Computed properties of FeCo2Pt4Ni (P2/m)

The starting structure is that of NiPt (P4/mmm), with 1/2 of the Ni replaced by Co and 1/4 of the Ni replaced by Fe in one ordered arrangement.

Method
VASP relaxed the cell in PBEsol, with PBE PAW potentials (Fe, Co, Ni, Pt), a 450 eV cutoff, Gaussian smearing of 0.1 eV. That geometry also served for r2SCAN (VASP). A copy was also relaxed with the machine-learned potential PET-OMat-S.

Computing times, on virtual CPUs of a shared Intel Xeon server
Method | k-points | One run
PBEsol (VASP) | 8×13×4 | not given
r2SCAN (VASP) | 8×13×4 | not given
PET-OMat-S | n/a | under 1 s on 1 CPU
PBEsol+DMFT (w2dynamics) | 14×8×4 | 15 min on 16 CPUs
One run is the wall time to compute the 8-atom cell from scratch, at fixed geometry with those k-points, plus any analysis of its bands, orbitals and charges, which differs between methods. DMFT's k-points and times are for primitive cells, which can have fewer atoms, and one run covers its bands and all the iterations of its loop.

The density of states is a broadened average over interpolated bands, and can be 20% or more from the value at the Fermi level itself. Bulk FeCo2Pt4Ni was computed with parallel spins. At its relaxed geometry under PBEsol, one antiparallel start ends about 75 meV per magnetic atom higher, and no other order was tried.

Properties
Formation energy (eV/atom): PBEsol gives −0.114, PET-OMat-S gives −0.135
Spin moment per atom (μB): PBEsol gives 1.08, r2SCAN gives 1.21
Volume per atom (Å³): PBEsol gives 13.02, PET-OMat-S gives 13.26
Bulk modulus (GPa): PET-OMat-S gives 84
Density of states at E_F (states/eV per atom): PBEsol gives 1.15, r2SCAN gives 0.76

It has no band gap in PBEsol, and the states at the Fermi level are mainly Co d and Pt d. The force field EAM disagrees on the bulk modulus, giving 224 GPa. Dynamical mean-field theory (PBEsol+DMFT in w2dynamics; U = 7.3 eV and J = 0.88 eV on Co d; U = 6.6 eV and J = 0.82 eV on Fe d; U = 8.5 eV and J = 0.93 eV on Ni d) describes the paramagnet at 600 K. Such results depend on U and J. The paramagnet is a metal whose carriers scatter off the localised d electrons of Fe, so no mass enhancement is given. It has unscreened d moments of up to 2.6 μB.

Stability
At 0 K, PET-OMat-S finds no imaginary vibration in a supercell of 64 atoms.

Structure
Monoclinic, P2/m (No. 10), with a = 4.525 Å, b = 2.671 Å, c = 8.802 Å, β = 101.7°
Fe 1b (0, 1/2, 0)
Co 2n (0.250, 1/2, 0.750)
Ni 1h (1/2, 1/2, 1/2)
Pt 2m (0.249, 0, 0.249), 1c (0, 0, 1/2), 1d (1/2, 0, 0)